Crystal record: Pb2HfGeN4 (Cm)

This crystal was modelled from Sn2HfGeN4 (Cm; itself made from SnGeN2 by substitution) by replacing Sn by Pb.

How was it computed?
The geometry is from PBE (VASP, 520 eV cutoff) under symmetry constraints. Single-point runs followed with the hybrid HSE06@PBE (GPAW). Values from the machine-learned potential PET-OMat-S follow a separate relaxation.

Computing times, on virtual CPUs of a shared server
Method | k-points | One run
PBE (VASP) | 7×7×8 | not given
GLLB-SC (GPAW) | 7×7×8 | 4.5 min on 4 CPUs
HSE06@PBE (GPAW) | 4×4×4 | 5.6 min on 6 CPUs
PET-OMat-S | n/a | under 1 s on 1 CPU
One run is the wall time to compute the 8-atom cell from scratch, at fixed geometry with those k-points, plus any analysis of its bands, orbitals and charges, which differs between methods.

The HSE06@PBE k-mesh misses a band edge, which was reached by a step of 0.28 eV along the PBE bands. Spin-orbit coupling is left out of the properties listed below, though the crystal holds Pb. In PBE, the conduction edge lies off the points of symmetry and was only roughly located, which at times puts the electron mass 10% or more off.

Where are the atoms?
The crystal is monoclinic (Cm). Its primitive cell in JSON:
{"lattice_angstrom": [[-1.9159, 3.0011, -4.4897], [-1.9159, -3.0011, -4.4897], [-3.0506, 0.0, 4.5316]], "species": ["N", "N", "N", "N", "Ge", "Pb", "Pb", "Hf"], "fractional": [[0.8913, 0.8913, 0.558], [0.0945, 0.0945, 0.2285], [0.9953, 0.517, 0.8968], [0.517, 0.9953, 0.8968], [0.8807, 0.8807, 0.8868], [0.3625, 0.3625, 0.3085], [0.6404, 0.6404, 0.1021], [0.1183, 0.1183, 0.6226]]}

What does the calculation predict?
Property | PBE | HSE06@PBE | PET-OMat-S
Band gap (eV) | 1.85 | 2.58 | n/a
Formation energy (eV/atom) | −0.262 | n/a | −0.304
Volume per atom (Å³) | 16.79 | n/a | 16.79
Harmonic-mean electron mass (m_e) | 0.541 | n/a | n/a

In PBE the gap is indirect; the valence edge is mainly N p. GLLB-SC in the program GPAW disagrees on the band gap, giving 3.33 eV.

What is known of its stability?
At 0 K, PET-OMat-S finds a vibration that is very soft or unstable.